Relaxed structures: AlP

Hydrostatic pressure was applied to AlP. The atoms and the lattice relaxed at each pressure.

AlP (P63mc), at 3 GPa, relaxed in PBEsol (VASP):
{"group": "P6_3mc", "cell": {"a": 3.82, "c": 6.273}, "sites": [["Al", "2b", "1/3", "2/3", 0.0001], ["P", "2b", "1/3", "2/3", 0.3749]]}
